Relaxed structures: CuSeO4

A uniaxial stress strained CuSeO4 along [100]. Positive strain is tensile. Indices refer to the conventional cell of the ordered crystal (Cmcm). The atoms and the rest of the lattice relaxed, so that the only stress is the imposed one.

CuSeO4 (Cmcm), spin-polarized, unstable to distortion according to a learned potential, relaxed in PBEsol (VASP):
{"group": "Cmcm", "cell": {"a": 5.495, "b": 8.039, "c": 6.483}, "sites": [["Cu", "4a", 0, 0, 0], ["O", "8f", 0, 0.2398, 0.5329], ["O", "8g", 0.2489, 0.0263, 0.25], ["Se", "4c", 0, 0.3495, 0.75]]}

CuSeO4 (Cmcm), -1.5% uniaxial strain along [100], spin-polarized, relaxed in PBEsol (VASP):
{"group": "Cmcm", "cell": {"a": 5.413, "b": 8.096, "c": 6.517}, "sites": [["Cu", "4a", 0, 0, 0], ["O", "8f", 0, 0.239, 0.5342], ["O", "8g", 0.2471, 0.0274, 0.25], ["Se", "4c", 0, 0.3477, 0.75]]}

CuSeO4 (Cmcm), -0.75% uniaxial strain along [100], spin-polarized, relaxed in PBEsol (VASP):
{"group": "Cmcm", "cell": {"a": 5.454, "b": 8.067, "c": 6.499}, "sites": [["Cu", "4a", 0, 0, 0], ["O", "8f", 0, 0.2394, 0.5335], ["O", "8g", 0.248, 0.0268, 0.25], ["Se", "4c", 0, 0.3486, 0.75]]}

CuSeO4 (Cmcm), +0.75% uniaxial strain along [100], spin-polarized, relaxed in PBEsol (VASP):
{"group": "Cmcm", "cell": {"a": 5.537, "b": 8.013, "c": 6.465}, "sites": [["Cu", "4a", 0, 0, 0], ["O", "8f", 0, 0.2401, 0.5322], ["O", "8g", 0.2499, 0.0259, 0.25], ["Se", "4c", 0, 0.3503, 0.75]]}

CuSeO4 (Cmcm), +1.5% uniaxial strain along [100], spin-polarized, relaxed in PBEsol (VASP):
{"group": "Cmcm", "cell": {"a": 5.578, "b": 7.987, "c": 6.449}, "sites": [["Cu", "4a", 0, 0, 0], ["O", "8f", 0, 0.2404, 0.5316], ["O", "8g", 0.249, 0.4745, 0.75], ["Se", "4c", 0, 0.3511, 0.75]]}

CuSeO4 (Cmcm), +1.5% uniaxial strain along [100], other dimensions held, spin-polarized, relaxed in PBEsol (VASP):
{"group": "Cmcm", "cell": {"a": 5.578, "b": 8.039, "c": 6.482}, "sites": [["Cu", "4a", 0, 0, 0], ["O", "8f", 0, 0.2387, 0.533], ["O", "8g", 0.2487, 0.4724, 0.75], ["Se", "4c", 0, 0.3493, 0.75]]}
